Relaxed structures: MgAl3B8

In MgAl3B8, one Mg atom in 4 was replaced by In or Pb. All runs used one cell of 48 atoms, in which the atoms and the lattice relaxed.

In substituting for Mg in MgAl3B8 (P6/mmm), 1 in 4, relaxed in PBE (Quantum ESPRESSO):
{"group": "P6/mmm", "cell": {"a": 6.064, "c": 13.431}, "sites": [["Al", "1b", 0, 0, 0.5], ["Al", "2e", 0, 0, 0.2535], ["Al", "3g", 0, 0.5, 0.5], ["Al", "6i", 0, 0.5, 0.2536], ["B", "4h", "1/3", "2/3", 0.136], ["B", "4h", "1/3", "2/3", 0.3791], ["B", "12o", 0.1668, 0.3336, 0.3775], ["B", "12o", 0.1677, 0.3354, 0.1387], ["In", "1a", 0, 0, 0], ["Mg", "3f", 0, 0.5, 0]]}

Pb substituting for Mg in MgAl3B8 (P6/mmm), 1 in 4, relaxed in PBE (Quantum ESPRESSO):
{"group": "P6/mmm", "cell": {"a": 6.061, "c": 13.763}, "sites": [["Al", "1b", 0, 0, 0.5], ["Al", "2e", 0, 0, 0.2581], ["Al", "3g", 0, 0.5, 0.5], ["Al", "6i", 0, 0.5, 0.2574], ["B", "4h", "1/3", "2/3", 0.1407], ["B", "4h", "1/3", "2/3", 0.381], ["B", "12o", 0.1666, 0.3331, 0.3807], ["B", "12o", 0.1679, 0.3358, 0.1482], ["Mg", "3f", 0, 0.5, 0], ["Pb", "1a", 0, 0, 0]]}
